Relaxed structures: Fe8CN

The amount of Ni in Fe8CN was varied, by putting it in place of one Fe atom (14-fold site) in cells of 20 and 10 atoms. In each cell the atoms and the lattice relaxed.

Ni substituting for Fe (14-fold site) in Fe8CN (Fm-3m), 6.25% Ni, spin-polarized, relaxed in PBE (VASP):
20
Lattice="-3.7752 3.7623 0 -3.7752 -3.7623 0 0 0 7.5935" pbc="T T T"
Fe -5.548 -1.881 0.009
Fe -2 -1.881 0.001
Fe -3.774 0.079 0.003
Fe -3.774 3.683 0.003
N -5.648 -1.881 1.898
Ni -3.769 -1.881 1.898
C -1.9 -1.881 1.898
Fe -5.663 -0.004 1.898
Fe -1.888 0.004 1.898
Fe -3.773 1.881 1.898
Fe -5.548 -1.881 3.788
Fe -2 -1.881 3.796
Fe -3.774 0.079 3.793
Fe -3.774 3.683 3.793
C -5.662 -1.881 5.695
Fe -3.777 -1.881 5.695
N -1.902 -1.881 5.695
Fe -5.663 0.004 5.695
Fe -1.888 -0.004 5.695
Fe -3.782 1.881 5.695

Ni substituting for Fe (14-fold site) in Fe8CN (Fm-3m), 12.5% Ni, spin-polarized, relaxed in PBE (VASP):
10
Lattice="3.7504 0 3.7893 0 3.7893 3.7893 -3.7504 0 3.7893" pbc="T T T"
Fe -3.746 0 3.789
Fe 0.005 0 3.789
Fe 1.875 1.895 3.794
Fe 1.875 0.005 5.684
Ni -3.748 1.895 5.684
C -1.888 1.895 5.684
Fe -0.002 1.895 5.684
N 1.878 1.895 5.684
Fe 1.875 3.784 5.684
Fe 1.875 1.895 7.573
